Relaxed structures: NbSn2

In NbSn2, a fraction x of the Sn atoms was replaced by Pb. Every composition used one cell of 12 atoms with 8 of these sites, and the atoms and the lattice relaxed.

NbSn2 (Fddd), relaxed in SG4 (VASP):
{"group": "Fddd", "origin": 2, "cell": {"a": 5.615, "b": 9.793, "c": 19.042}, "sites": [["Nb", "16g", 0.125, 0.125, 0.4982], ["Sn", "16f", 0.125, 0.2941, 0.625], ["Sn", "16g", 0.125, 0.125, 0.0427]]}

NbSn2 (Fddd), relaxed in HSE06 (our DFT code):
{"group": "Fddd", "origin": 2, "cell": {"a": 5.664, "b": 9.825, "c": 19.149}, "sites": [["Nb", "16g", 0.125, 0.125, 0.4978], ["Sn", "16f", 0.125, 0.2933, 0.625], ["Sn", "16g", 0.125, 0.125, 0.042]]}

Nb2Sn3Pb (Fdd2), relaxed in PBEsol (our DFT code):
{"group": "Fdd2", "cell": {"a": 5.631, "b": 19.333, "c": 9.851}, "sites": [["Nb", "16b", 0.0053, 0.1268, 0.749], ["Pb", "8a", 0, 0, 0.9198], ["Sn", "8a", 0, 0, 0.5836], ["Sn", "16b", 0.0035, 0.0822, 0.2492]]}

Nb2Sn3Pb (Fdd2), relaxed in HSE06 (our DFT code):
{"group": "Fdd2", "cell": {"a": 5.661, "b": 19.42, "c": 9.876}, "sites": [["Nb", "16b", 0.005, 0.3729, 0.2509], ["Pb", "8a", 0, 0, 0.5809], ["Sn", "8a", 0, 0, 0.9157], ["Sn", "16b", 0.0029, 0.4173, 0.7508]]}

NbSnPb (Cc), relaxed in PBEsol (our DFT code):
{"group": "Cc", "cell": {"a": 9.907, "b": 5.705, "c": 10.865, "beta": 117.08}, "sites": [["Nb", "4a", 0.2519, 0.3802, 0.2519], ["Nb", "4a", 0.4979, 0.1303, 0.2439], ["Pb", "4a", 0.0443, 0.1287, 0.3376], ["Pb", "4a", 0.4546, 0.127, 0.4991], ["Sn", "4a", 0.2102, 0.1214, 0.6688], ["Sn", "4a", 0.2911, 0.3756, 0.9988]]}

NbSnPb (Cc), relaxed in SG4 (VASP):
{"group": "Cc", "cell": {"a": 9.891, "b": 5.693, "c": 10.851, "beta": 117.07}, "sites": [["Nb", "4a", 0.2519, 0.3801, 0.2518], ["Nb", "4a", 0.498, 0.1303, 0.244], ["Pb", "4a", 0.0445, 0.1287, 0.3378], ["Pb", "4a", 0.4545, 0.127, 0.4992], ["Sn", "4a", 0.2099, 0.1214, 0.6683], ["Sn", "4a", 0.2912, 0.3756, 0.9988]]}

NbSnPb (Cc), relaxed in HSE06 (our DFT code):
{"group": "Cc", "cell": {"a": 9.917, "b": 5.745, "c": 10.902, "beta": 117.01}, "sites": [["Nb", "4a", 0.2523, 0.3798, 0.253], ["Nb", "4a", 0.4974, 0.1299, 0.2432], ["Pb", "4a", 0.0437, 0.128, 0.3362], ["Pb", "4a", 0.4554, 0.1268, 0.4993], ["Sn", "4a", 0.2104, 0.1222, 0.6693], ["Sn", "4a", 0.2907, 0.3758, 0.999]]}

Nb2SnPb3 (Fdd2), relaxed in PBEsol (our DFT code):
{"group": "Fdd2", "cell": {"a": 5.707, "b": 9.941, "c": 19.625}, "sites": [["Nb", "8a", 0, 0, 0.372], ["Nb", "8a", 0, 0, 0.626], ["Pb", "8a", 0, 0, 0.9189], ["Pb", "16b", 0.0011, 0.3322, 0.9995], ["Sn", "8a", 0, 0, 0.0841]]}

Nb2SnPb3 (Fdd2), relaxed in HSE06 (our DFT code):
{"group": "Fdd2", "cell": {"a": 5.74, "b": 9.96, "c": 19.713}, "sites": [["Nb", "8a", 0, 0, 0.3736], ["Nb", "8a", 0, 0, 0.6282], ["Pb", "8a", 0, 0, 0.0818], ["Pb", "16b", 0.0012, 0.1672, 0.5004], ["Sn", "8a", 0, 0, 0.9157]]}

NbPb2 (Fddd), relaxed in r2SCAN (our DFT code):
{"group": "Fddd", "origin": 2, "cell": {"a": 5.859, "b": 10.068, "c": 19.795}, "sites": [["Nb", "16g", 0.125, 0.125, 0.4973], ["Pb", "16f", 0.125, 0.2923, 0.625], ["Pb", "16g", 0.125, 0.125, 0.0417]]}

NbPb2 (Fddd), relaxed in PBEsol (our DFT code):
{"group": "Fddd", "origin": 2, "cell": {"a": 5.786, "b": 9.988, "c": 19.63}, "sites": [["Nb", "16g", 0.125, 0.125, 0.2522], ["Pb", "16f", 0.125, 0.293, 0.125], ["Pb", "16g", 0.125, 0.125, 0.542]]}

NbPb2 (Fddd), relaxed in SG4 (VASP):
{"group": "Fddd", "origin": 2, "cell": {"a": 5.774, "b": 9.977, "c": 19.6}, "sites": [["Nb", "16g", 0.125, 0.125, 0.4978], ["Pb", "16f", 0.125, 0.2929, 0.625], ["Pb", "16g", 0.125, 0.125, 0.0422]]}

NbPb2 (Fddd), relaxed in HSE06 (our DFT code):
{"group": "Fddd", "origin": 2, "cell": {"a": 5.827, "b": 10.001, "c": 19.693}, "sites": [["Nb", "16g", 0.125, 0.125, 0.4973], ["Pb", "16f", 0.125, 0.2924, 0.625], ["Pb", "16g", 0.125, 0.125, 0.0416]]}
